Relaxed structures: Tl2InGaF6

In Tl2InGaF6, every Ga atom was replaced by Sc, V or Bi. Each began in the structure of Tl2InGaF6, and the atoms and the lattice relaxed within its symmetry.

Tl2InGaF6 (Fm-3m), unstable to distortion according to a learned potential, relaxed in PBEsol (GPAW):
{"group": "Fm-3m", "cell": {"a": 8.877}, "sites": [["F", "24e", 0, 0, 0.2826], ["Ga", "4b", 0, 0, 0.5], ["In", "4a", 0, 0, 0], ["Tl", "8c", 0.25, 0.25, 0.25]]}

Tl2InScF6 (Fm-3m), held on the lattice of Tl2InGaF6, relaxed in PBEsol (GPAW):
{"group": "Fm-3m", "cell": {"a": 8.877}, "sites": [["F", "24e", 0, 0, 0.2756], ["In", "4a", 0, 0, 0], ["Sc", "4b", 0, 0, 0.5], ["Tl", "8c", 0.25, 0.25, 0.25]]}
